Hf3S5Te (R3)

The starting structure is that of HfS2 (P-3m1), with 1/6 of the S replaced by Te in one ordered arrangement.

How was it computed?
We optimised the atoms and lattice with plane-wave PBE+D3(BJ) in GPAW, keeping the symmetry. We then ran the hybrid HSE06@PBE (GPAW) and LDA (VASP) on the result.

Computing times, on virtual CPUs of a shared server
Method | k-points | One run
PBE+D3(BJ) (GPAW) | 5×5×5 | 2.4 min on 2 CPUs
LDA (VASP) | 5×5×5 | not given
HSE06@PBE (GPAW) | 3×3×3 | 2.8 min on 2 CPUs
One run is the wall time to compute the 9-atom cell from scratch, at fixed geometry with those k-points, plus any analysis of its bands, orbitals and charges, which differs between methods.

The HSE06@PBE k-mesh misses a band edge, which was reached by a step of 0.45 eV along the PBE+D3(BJ) bands. Spin-orbit coupling is left out of the properties listed below, though the crystal holds Te. The formation energy's elemental references include the S8 molecule. In PBE+D3(BJ), the valence edge lies off the points of symmetry and was only roughly located, which at times puts the hole mass 10% or more off.

What does the calculation predict?
Property | PBE+D3(BJ) | HSE06@PBE | LDA
Band gap (eV) | 0.59 | 1.39 | 0.46
Formation energy (eV/atom) | −1.542 | n/a | n/a
Volume per atom (Å³) | 23.33 | n/a | n/a
Harmonic-mean electron mass (m_e) | 0.517 | n/a | 0.484
Harmonic-mean hole mass (m_e) | 0.40 | n/a | 0.37

In PBE+D3(BJ) the gap is indirect; the valence edge is mainly S p and Te p; the conduction edge is mainly Hf d.

Where are the atoms?
The crystal is trigonal (R3). Its primitive cell in POSCAR format:
Hf3S5Te
1.0
3.163 1.8261 6.0582
-3.163 1.8261 6.0582
0 -3.6523 6.0582
S Te Hf
5 1 3
Direct
0.2565 0.2565 0.2565
0.754 0.4082 0.0822
0.4082 0.0822 0.754
0.5898 0.5898 0.5898
0.0822 0.754 0.4082
0.8992 0.8992 0.8992
0.6627 0.0034 0.344
0.344 0.6627 0.0034
0.0034 0.344 0.6627

Hf has 5 S at 2.54 to 2.55 and 1 Te at 2.87 Å.